Relaxed structures: ScSb3Se4Te2

In ScSb3Se4Te2, every Sc atom was replaced by Ga, In or Bi. Each began in the structure of ScSb3Se4Te2, and the atoms and the lattice relaxed within its symmetry.

GaSb3Se4Te2 (R3m), held on the lattice of ScSb3Se4Te2, relaxed in PBE+D3(BJ) (VASP):
{"group": "R3m", "cell": {"a": 4.047, "c": 57.359}, "sites": [["Ga", "3a", 0, 0, 0.6966], ["Sb", "3a", 0, 0, 0.1961], ["Sb", "3a", 0, 0, 0.3026], ["Sb", "3a", 0, 0, 0.798], ["Se", "3a", 0, 0, 0.0015], ["Se", "3a", 0, 0, 0.3839], ["Se", "3a", 0, 0, 0.4977], ["Se", "3a", 0, 0, 0.8902], ["Te", "3a", 0, 0, 0.0998], ["Te", "3a", 0, 0, 0.6045]]}
